Relaxed structures: Pb4Sn4SeTe7

One point defect at a time was put into Pb4Sn4SeTe7: Pb-on-Te antisite (site 1 of 7); Pb vacancy (site 2 of 4). The perfect cell has 48 atoms. Its lattice was held, and the atoms relaxed.

Pb4Sn4SeTe7 (Cm), relaxed in PBEsol:
{"group": "Cm", "cell": {"a": 7.743, "b": 4.471, "c": 29.329, "beta": 95.05}, "sites": [["Pb", "2a", 0.188, 0, 0.5644], ["Pb", "2a", 0.3109, 0, 0.9327], ["Pb", "2a", 0.4368, 0, 0.3106], ["Pb", "2a", 0.44, 0.5, 0.8185], ["Se", "2a", 0.1253, 0.5, 0.8761], ["Sn", "2a", 0.0613, 0, 0.1835], ["Sn", "2a", 0.0639, 0.5, 0.6914], ["Sn", "2a", 0.1868, 0.5, 0.0601], ["Sn", "2a", 0.3123, 0.5, 0.4375], ["Te", "2a", 0.1255, 0, 0.3764], ["Te", "2a", 0.2482, 0.5, 0.2454], ["Te", "2a", 0.251, 0, 0.7529], ["Te", "2a", 0.374, 0, 0.1223], ["Te", "2a", 0.3768, 0.5, 0.6301], ["Te", "2a", 0.4995, 0, 0.499], ["Te", "2a", 0.4997, 0.5, 0.9991]]}

Pb4Sn4SeTe7 (Cm), relaxed in r2SCAN+rVV10:
{"group": "Cm", "cell": {"a": 7.795, "b": 4.5, "c": 29.615, "beta": 95.03}, "sites": [["Pb", "2a", 0.188, 0, 0.5641], ["Pb", "2a", 0.3113, 0, 0.9327], ["Pb", "2a", 0.437, 0, 0.3104], ["Pb", "2a", 0.4401, 0.5, 0.8182], ["Se", "2a", 0.125, 0.5, 0.8763], ["Sn", "2a", 0.0618, 0, 0.1834], ["Sn", "2a", 0.064, 0.5, 0.6911], ["Sn", "2a", 0.1873, 0.5, 0.06], ["Sn", "2a", 0.3125, 0.5, 0.4373], ["Te", "2a", 0.1252, 0, 0.3766], ["Te", "2a", 0.248, 0.5, 0.2456], ["Te", "2a", 0.2507, 0, 0.7531], ["Te", "2a", 0.3738, 0, 0.1225], ["Te", "2a", 0.3765, 0.5, 0.6302], ["Te", "2a", 0.4993, 0, 0.4992], ["Te", "2a", 0.4995, 0.5, 0.9993]]}

A neutral Pb-on-Te antisite (site 1 of 7) in Pb4Sn4SeTe7 (Cm), 48-atom cell, relaxed in r2SCAN (doubtful: the cells may differ in a second way, such as a distortion that only some of them made, so their differences needn't come from the stated change):
48
Lattice="0 7.8353 0 6.7856 -3.9176 0 -2.2619 -1.3059 -30.0126" pbc="T T T"
Pb 4.439 0.089 -27.945
Pb 2.296 3.8 -27.945
Pb -0.083 -0.048 -27.841
Se 4.484 -2.666 -26.364
Se 2.15 1.241 -26.376
Se -0.067 5.216 -26.364
Pb 2.263 -1.344 -24.461
Pb -0.032 2.632 -24.461
Pb 4.56 2.632 -24.469
Te -0.007 -0.004 -22.664
Te 4.497 -0.014 -22.651
Te 2.236 3.902 -22.651
Sn 4.544 -2.591 -20.677
Sn 2.291 1.323 -20.66
Sn 0.028 5.231 -20.677
Te 2.27 -1.301 -18.979
Te 0.008 2.617 -18.979
Te 4.534 2.618 -18.975
Pb 0.044 0.026 -16.848
Pb 4.569 0.028 -16.85
Pb 2.309 3.942 -16.85
Te 4.564 -2.588 -15.055
Te 0.041 5.246 -15.055
Te 2.307 1.332 -15.05
Sn 2.308 -1.274 -13.065
Sn 0.05 2.636 -13.065
Sn 4.58 2.644 -13.068
Te 0.061 0.035 -11.375
Te 4.583 0.035 -11.385
Te 2.322 3.951 -11.385
Pb 4.552 -2.587 -9.248
Pb 2.311 1.334 -9.237
Pb 0.036 5.235 -9.248
Te 2.328 -1.264 -7.452
Te 0.069 2.648 -7.452
Te 4.603 2.657 -7.451
Sn 4.531 -0.033 -5.466
Sn 2.237 3.94 -5.466
Sn -0.042 -0.024 -5.403
Te 4.548 -2.599 -3.788
Te 0.024 5.238 -3.788
Te 2.338 1.35 -3.735
Sn 2.124 -1.369 -1.711
Sn -0.124 2.524 -1.711
Sn 4.357 2.515 -1.654
Te 4.443 -0.028 -0.087
Te 2.198 3.862 -0.087
Pb 6.675 3.854 -0.111

A neutral Pb-on-Te antisite (site 1 of 7) in Pb4Sn4SeTe7 (Cm), 48-atom cell, relaxed in PBEsol:
48
Lattice="0 7.7432 0 6.7058 -3.8716 0 -2.2353 -1.2905 -29.2152" pbc="T T T"
Te 2.222 -1.28 -29.201
Te 0.002 2.564 -29.201
Pb 4.481 0.08 -27.265
Pb 2.31 3.841 -27.265
Pb -0.054 -0.031 -27.207
Se 4.473 -2.55 -25.594
Se 2.181 1.259 -25.612
Se 0.028 5.149 -25.594
Pb 2.242 -1.293 -23.921
Pb 0.001 2.588 -23.921
Pb 4.485 2.589 -23.925
Te -0.009 -0.005 -22.003
Te 4.472 0.007 -21.999
Te 2.242 3.869 -21.999
Sn 4.472 -2.575 -20.207
Sn 2.242 1.294 -20.202
Sn 0.006 5.16 -20.207
Te 2.237 -1.288 -18.412
Te 0.003 2.581 -18.412
Te 4.472 2.582 -18.421
Pb 0.006 0.003 -16.492
Pb 4.473 0.002 -16.489
Pb 2.238 3.873 -16.489
Te 4.473 -2.574 -14.583
Te 2.245 1.296 -14.578
Te 0.007 5.161 -14.583
Sn 2.235 -1.288 -12.772
Sn 0.002 2.58 -12.772
Sn 4.477 2.585 -12.785
Te 0.006 0.003 -10.983
Te 4.48 0.008 -11.01
Te 2.247 3.876 -11.01
Pb 4.462 -2.571 -9.058
Pb 2.238 1.292 -9.069
Pb 0.004 5.15 -9.058
Te 2.233 -1.276 -7.166
Te 0.012 2.572 -7.166
Te 4.495 2.595 -7.164
Sn 4.47 -0.007 -5.36
Sn 2.229 3.875 -5.36
Sn -0.027 -0.016 -5.311
Te 4.449 -2.563 -3.586
Te 2.272 1.312 -3.579
Te 0.005 5.135 -3.586
Sn 2.202 -1.308 -1.687
Sn -0.032 2.561 -1.687
Sn 4.438 2.562 -1.745
Pb 6.681 3.858 -0.081

A neutral Pb vacancy (site 2 of 4) in Pb4Sn4SeTe7 (Cm), 48-atom cell, relaxed in r2SCAN:
47
Lattice="0 7.8353 0 6.7856 -3.9176 0 -2.2619 -1.3059 -30.0126" pbc="T T T"
Te -2.245 -1.307 -30
Te 0.007 2.627 -30
Pb -0.016 -0.012 -27.858
Pb 4.525 0.001 -27.861
Pb 2.244 3.91 -27.858
Se 4.645 -2.679 -26.312
Se 2.265 1.445 -26.312
Se -0.116 5.156 -26.323
Pb -0.01 2.594 -24.548
Pb 4.503 2.612 -24.548
Te -0.057 0.036 -22.512
Te 4.564 0.023 -22.532
Te 2.265 3.85 -22.512
Sn 4.556 -2.633 -20.818
Sn 2.259 1.344 -20.818
Sn -0.051 5.194 -20.826
Te 0.005 2.608 -18.923
Te 4.523 2.618 -18.923
Te 2.254 -1.31 -18.821
Pb 0.015 -0.013 -16.98
Pb 4.505 -0.011 -16.982
Pb 2.258 3.937 -16.98
Te 4.512 -2.601 -14.96
Te 2.265 1.29 -14.96
Te 0.016 5.233 -14.955
Sn 2.265 -1.304 -13.161
Sn 0.002 2.614 -13.14
Sn 4.526 2.613 -13.14
Te 0.017 -0.011 -11.332
Te 4.515 -0.005 -11.333
Te 2.26 3.938 -11.332
Pb 4.534 -2.614 -9.311
Pb 2.265 1.315 -9.311
Pb 0.002 5.225 -9.308
Te 2.268 -1.302 -7.42
Te 0.007 2.611 -7.406
Te 4.526 2.618 -7.406
Sn -0.002 0.005 -5.493
Sn 4.534 0.006 -5.48
Sn 2.265 3.913 -5.493
Te 4.53 -2.599 -3.737
Te 2.276 1.305 -3.737
Te -0.004 5.221 -3.736
Sn 2.277 -1.297 -1.753
Sn -0.015 2.619 -1.744
Sn 4.523 2.595 -1.744
Te 4.522 -0.001 -0.097

A neutral Pb vacancy (site 2 of 4) in Pb4Sn4SeTe7 (Cm), 48-atom cell, relaxed in PBEsol:
47
Lattice="0 7.7432 0 6.7058 -3.8716 0 -2.2353 -1.2905 -29.2152" pbc="T T T"
Te 0.002 2.589 -29.164
Te -2.228 6.45 -29.164
Pb 0.012 -0.012 -27.132
Pb 4.454 -0.009 -27.13
Pb 2.231 3.888 -27.132
Se 4.563 -2.635 -25.593
Se 2.235 1.398 -25.593
Se -0.089 5.111 -25.603
Pb 0 2.571 -23.93
Pb 4.462 2.586 -23.93
Te 4.5 0.017 -21.962
Te -0.039 0.029 -21.948
Te 2.24 3.823 -21.948
Sn 4.484 -2.588 -20.288
Sn 2.237 1.306 -20.288
Sn -0.025 5.148 -20.294
Te 2.227 -1.295 -18.385
Te 0.003 2.579 -18.439
Te 4.47 2.585 -18.439
Pb 4.46 -0.006 -16.554
Pb 0.005 -0.007 -16.544
Pb 2.231 3.879 -16.544
Te 4.468 -2.576 -14.577
Te 2.238 1.285 -14.577
Te 0.002 5.163 -14.575
Sn 2.235 -1.291 -12.817
Sn 0 2.581 -12.805
Sn 4.471 2.581 -12.805
Te 0.011 -0.01 -11.024
Te 4.46 -0.006 -11.027
Te 2.232 3.886 -11.024
Pb 4.476 -2.583 -9.065
Pb 2.237 1.296 -9.065
Pb -0.002 5.161 -9.063
Te 2.235 -1.291 -7.181
Te 0.004 2.578 -7.181
Te 4.47 2.586 -7.181
Sn 0.001 0.002 -5.333
Sn 4.479 0.005 -5.335
Sn 2.237 3.872 -5.333
Te 4.467 -2.573 -3.593
Te 2.24 1.284 -3.593
Te 0 5.162 -3.591
Sn 2.242 -1.287 -1.699
Sn 0 2.584 -1.689
Sn 4.473 2.58 -1.689
Te 4.473 0.001 -0.03

A neutral Pb vacancy (site 2 of 4) in Pb4Sn4SeTe7 (Cm), 48-atom cell, relaxed in r2SCAN+rVV10:
47
Lattice="0 7.795 0 6.7506 -3.8975 0 -2.2502 -1.2992 -29.5012" pbc="T T T"
Te -2.238 -1.302 -29.463
Te 0.004 2.61 -29.463
Pb 0.003 -0.01 -27.379
Pb 4.495 -0.003 -27.382
Pb 2.243 3.905 -27.379
Se 4.594 -2.649 -25.844
Se 2.253 1.405 -25.844
Se -0.09 5.145 -25.848
Pb -0.002 2.585 -24.145
Pb 4.488 2.604 -24.145
Te -0.019 0.01 -22.175
Te 4.507 0.004 -22.195
Te 2.25 3.876 -22.175
Sn 4.54 -2.621 -20.5
Sn 2.251 1.345 -20.5
Sn -0.055 5.165 -20.505
Te 0.004 2.596 -18.596
Te 4.5 2.603 -18.596
Te 2.238 -1.306 -18.549
Pb 0.017 -0.012 -16.723
Pb 4.477 -0.013 -16.727
Pb 2.248 3.919 -16.723
Te 4.494 -2.591 -14.701
Te 2.253 1.29 -14.701
Te 0.006 5.2 -14.699
Sn 2.251 -1.299 -12.946
Sn 0.001 2.6 -12.933
Sn 4.502 2.598 -12.933
Te 0.008 -0.008 -11.117
Te 4.493 -0.004 -11.119
Te 2.247 3.908 -11.117
Pb 4.509 -2.6 -9.162
Pb 2.253 1.307 -9.162
Pb 0 5.196 -9.158
Te 2.253 -1.298 -7.258
Te 0.006 2.595 -7.251
Te 4.5 2.605 -7.251
Sn 0.001 0.002 -5.393
Sn 4.507 0.004 -5.386
Sn 2.252 3.897 -5.393
Te 4.502 -2.591 -3.638
Te 2.258 1.297 -3.638
Te -0.004 5.195 -3.637
Sn 2.263 -1.292 -1.717
Sn -0.004 2.603 -1.707
Sn 4.502 2.592 -1.707
Te 4.498 -0.001 -0.045
